Relaxed structures: Na2AgBi3S6

Biaxial strain was applied to Na2AgBi3S6 in the (001) plane. Positive strain is tensile. Indices refer to the conventional cell of the ordered crystal (C2/m). The atoms and the rest of the lattice relaxed, so that the only stress is the imposed one.

Na2AgBi3S6 (C2/m), -1% biaxial strain in the (001) plane, relaxed in PBE:
{"group": "C2/m", "cell": {"a": 20.762, "b": 4.013, "c": 7.194, "beta": 108.86}, "sites": [["Ag", "2d", 0, 0.5, 0.5], ["Bi", "2a", 0, 0, 0], ["Bi", "4i", 0.1643, 0.5, 0.3351], ["Na", "4i", 0.1663, 0, 0.8302], ["S", "4i", 0.0753, 0, 0.4109], ["S", "4i", 0.0863, 0.5, 0.9359], ["S", "4i", 0.2472, 0, 0.2592]]}

Na2AgBi3S6 (C2/m), -0.5% biaxial strain in the (001) plane, relaxed in PBE:
{"group": "C2/m", "cell": {"a": 20.867, "b": 4.033, "c": 7.158, "beta": 108.99}, "sites": [["Ag", "2d", 0, 0.5, 0.5], ["Bi", "2a", 0, 0, 0], ["Bi", "4i", 0.1642, 0.5, 0.3349], ["Na", "4i", 0.1664, 0, 0.8305], ["S", "4i", 0.0761, 0, 0.4121], ["S", "4i", 0.0854, 0.5, 0.9335], ["S", "4i", 0.2465, 0, 0.2584]]}

Na2AgBi3S6 (C2/m), +0.5% biaxial strain in the (001) plane, relaxed in PBE:
{"group": "C2/m", "cell": {"a": 21.077, "b": 4.074, "c": 7.095, "beta": 109.37}, "sites": [["Ag", "2d", 0, 0.5, 0.5], ["Bi", "2a", 0, 0, 0], ["Bi", "4i", 0.1642, 0.5, 0.3346], ["Na", "4i", 0.1664, 0, 0.8311], ["S", "4i", 0.0781, 0, 0.414], ["S", "4i", 0.0833, 0.5, 0.9275], ["S", "4i", 0.2456, 0, 0.2574]]}

Na2AgBi3S6 (C2/m), +1% biaxial strain in the (001) plane, relaxed in PBE:
{"group": "C2/m", "cell": {"a": 21.14, "b": 4.094, "c": 7.067, "beta": 109.35}, "sites": [["Ag", "2d", 0, 0.5, 0.5], ["Bi", "2a", 0, 0, 0], ["Bi", "4i", 0.1643, 0.5, 0.9942], ["Na", "4i", 0.1663, 0, 0.5011], ["S", "4i", 0.0795, 0, 0.7443], ["S", "4i", 0.0819, 0.5, 0.2405], ["S", "4i", 0.2455, 0, 0.2336]]}

Na2AgBi3S6 (C2/m), +1% biaxial strain in the (001) plane, other dimensions held, relaxed in PBE:
{"group": "C2/m", "cell": {"a": 21.181, "b": 4.094, "c": 7.133, "beta": 109.33}, "sites": [["Ag", "2d", 0, 0.5, 0.5], ["Bi", "2a", 0, 0, 0], ["Bi", "4i", 0.1641, 0.5, 0.3345], ["Na", "4i", 0.1662, 0, 0.831], ["S", "4i", 0.0777, 0, 0.4129], ["S", "4i", 0.0834, 0.5, 0.9303], ["S", "4i", 0.2449, 0, 0.2582]]}
